Crystal record: PtCu5 (C2/m)

PtCu5 was modelled from PtNi5 (C2/m; itself made from Ni by substitution) by replacing Ni by Cu.

Structure relaxed by PBE in a DFT program. Relaxed separately: the machine-learned potential MACE-MPA-0.

Computing times, on virtual CPUs of a shared Intel Xeon (Granite Rapids) server
Method | k-points | One run
PBE | 10×10×9 | 2.6 min on 2 CPUs
r2SCAN | 10×10×9 | 3.7 min on 1 CPU
MACE-MPA-0 | n/a | under 1 s on 1 CPU
One run is the wall time to compute the 6-atom cell from scratch, at fixed geometry with those k-points, plus any analysis of its bands, orbitals and charges, which differs between methods.

The density of states is a broadened average over interpolated bands, and can be 20% or more from the value at the Fermi level itself.

The crystal is monoclinic, C2/m (No. 12), with a = 4.529 Å, b = 7.875 Å, c = 4.510 Å, β = 108.9°. Its sites are Cu 4g (0, 0.167, 0), 4h (0, 0.330, 1/2), 2c (0, 0, 1/2); Pt 2b (0, 1/2, 0).

Formation energy (eV/atom): PBE gives −0.084, MACE-MPA-0 gives −0.094
Volume per atom (Å³): PBE gives 12.68, MACE-MPA-0 gives 12.72
Bulk modulus (GPa): MACE-MPA-0 gives 149
Density of states at E_F (states/eV per atom): PBE gives 0.36

It has no band gap in PBE. The force field EAM disagrees on the volume per atom, giving 11.67 Å³.

At 0 K, MACE-MPA-0 finds no imaginary vibration in a supercell of 48 atoms.